Relaxed structures: MgMnZn2Cl8

In a sheet of MgMnZn2Cl8, one Zn atom in 6 was replaced by Al or Cu. All runs used one cell of 36 atoms, in which the atoms and the in-plane lattice relaxed.

Al substituting for Zn in a sheet of MgMnZn2Cl8, 1 in 6, spin-polarized, relaxed in PBE:
36
Lattice="6.3434 -10.9857 0 6.3037 10.9629 0 0 0 15.7783" pbc="T T F"
Cl 5.231 -5.468 6.511
Cl 2.142 -3.667 6.542
Cl 8.413 -3.655 6.459
Cl 11.577 -1.829 6.5
Cl 8.463 -0.01 6.547
Cl 2.162 0.176 6.523
Cl 5.103 1.832 6.545
Cl 11.568 1.796 6.513
Cl 8.389 3.624 6.498
Cl 5.2 -1.83 6.562
Cl 2.196 3.535 6.566
Cl 5.188 5.428 6.552
Zn 9.466 -5.382 7.826
Mn 6.307 -7.309 7.857
Mg 6.33 -3.67 7.889
Zn 9.506 -1.814 7.898
Mn 6.353 -0.03 7.921
Mg 12.633 -0.023 7.86
Al 3.158 1.823 7.889
Zn 9.482 1.812 7.889
Mg 6.331 3.647 7.918
Zn 9.458 5.437 7.881
Mn 6.31 7.305 7.889
Zn 3.194 -1.957 7.953
Cl 7.46 -5.509 9.217
Cl 10.519 -3.672 9.237
Cl 1.129 -1.782 9.226
Cl 4.121 0.111 9.213
Cl 1.214 1.815 9.233
Cl 10.501 3.634 9.232
Cl 4.248 -3.684 9.319
Cl 7.429 -1.871 9.268
Cl 10.575 -0.001 9.281
Cl 7.396 1.827 9.266
Cl 4.155 3.471 9.255
Cl 7.387 5.453 9.278

Cu substituting for Zn in a sheet of MgMnZn2Cl8, 1 in 6, spin-polarized, relaxed in PBE:
36
Lattice="6.3727 -11.0434 0 6.1729 10.928 0 0 0 15.7783" pbc="T T F"
Cl 8.343 -7.214 6.368
Cl 5.187 -5.488 6.48
Cl 8.4 -3.659 6.499
Cl 11.489 -1.901 6.522
Cl 11.458 1.713 6.491
Cl 8.318 3.589 6.53
Cl 5.167 5.45 6.483
Cl 2.134 -3.626 6.569
Cl 5.223 -1.873 6.569
Cl 2.171 0.014 6.617
Cl 8.333 -0.037 6.577
Cl 5.101 1.76 6.59
Mn 6.356 -7.354 7.782
Zn 9.415 -5.578 7.769
Mg 6.296 -3.716 7.898
Zn 9.425 -1.909 7.907
Mg 0.019 0.016 7.903
Zn 9.382 1.748 7.898
Cu 3.109 1.805 7.898
Mg 6.2 3.595 7.893
Zn 9.34 5.405 7.889
Mn 6.196 7.269 7.898
Zn 3.176 -1.854 8.027
Mn 6.236 -0.079 8.014
Cl 7.368 -5.56 9.227
Cl 10.458 -3.807 9.227
Cl 1.118 1.851 9.206
Cl 10.432 3.533 9.219
Cl 4.048 3.597 9.179
Cl 4.191 -3.773 9.297
Cl 7.404 -1.945 9.316
Cl 10.447 -0.093 9.266
Cl 7.307 1.783 9.305
Cl 7.276 5.396 9.274
Cl 7.225 9.089 9.313
Cl 4.248 -0.219 9.428
